Relaxed structures: Ca2Au2Zn

The outermost plane of Ca on both faces of a (100) film of Ca2Au2Zn was replaced by Sr, Y or Ba. The film has 15 atoms in its cell. They relaxed, at the in-plane lattice that an earlier step gave it.

A (100) film of Ca2Au2Zn, about 11 Å thick (on the ordered crystal's own axes), relaxed in PBEsol (Quantum ESPRESSO):
15
Lattice="7.3148 0 0 0 4.2222 0 0 0 22.7986" pbc="T T F"
Ca 6.064 0 6.38
Au 1.161 2.111 6.845
Zn 3.549 2.111 7.963
Au 6.143 2.111 8.405
Ca 1.158 0 8.943
Ca 4.903 0 10.101
Au 2.54 2.111 10.492
Zn 0 2.111 11.399
Au 4.774 2.111 12.307
Ca 2.412 0 12.698
Ca 6.157 0 13.856
Au 1.172 2.111 14.393
Zn 3.766 2.111 14.835
Au 6.154 2.111 15.954
Ca 1.251 0 16.419

A (100) film of Ca2Au2Zn, about 11 Å thick (on the ordered crystal's own axes), with Sr for the outermost Ca, relaxed in PBEsol (Quantum ESPRESSO):
15
Lattice="7.3148 0 0 0 4.2222 0 0 0 23.0681" pbc="T T F"
Sr 5.942 0 6.363
Au 1.212 2.111 6.957
Zn 3.58 2.111 8.13
Au 6.201 2.111 8.582
Ca 1.185 0 9.042
Ca 4.922 0 10.253
Au 2.545 2.111 10.621
Zn 0 2.111 11.534
Au 4.77 2.111 12.447
Ca 2.393 0 12.815
Ca 6.13 0 14.026
Au 1.114 2.111 14.486
Zn 3.735 2.111 14.938
Au 6.102 2.111 16.111
Sr 1.373 0 16.705

A (100) film of Ca2Au2Zn, about 11 Å thick (on the ordered crystal's own axes), with Y for the outermost Ca, relaxed in PBEsol (Quantum ESPRESSO):
15
Lattice="7.3148 0 0 0 4.2222 0 0 0 23.0681" pbc="T T F"
Y 6.252 0 6.571
Au 1.059 2.111 6.949
Zn 3.439 2.111 8.006
Au 5.987 2.111 8.452
Ca 1.114 0 9.166
Ca 4.838 0 10.186
Au 2.523 2.111 10.685
Zn 0 2.111 11.534
Au 4.791 2.111 12.383
Ca 2.476 0 12.882
Ca 6.201 0 13.902
Au 1.328 2.111 14.616
Zn 3.876 2.111 15.062
Au 6.256 2.111 16.119
Y 1.062 0 16.497

A (100) film of Ca2Au2Zn, about 11 Å thick (on the ordered crystal's own axes), with Ba for the outermost Ca, relaxed in PBEsol (Quantum ESPRESSO):
15
Lattice="7.3148 0 0 0 4.2222 0 0 0 23.0681" pbc="T T F"
Ba 5.834 0 6.229
Au 1.235 2.111 6.943
Zn 3.572 2.111 8.17
Au 6.211 2.111 8.595
Ca 1.184 0 9.027
Ca 4.91 0 10.251
Au 2.531 2.111 10.641
Zn 0 2.111 11.534
Au 4.784 2.111 12.427
Ca 2.405 0 12.817
Ca 6.131 0 14.042
Au 1.104 2.111 14.473
Zn 3.743 2.111 14.898
Au 6.08 2.111 16.125
Ba 1.481 0 16.839
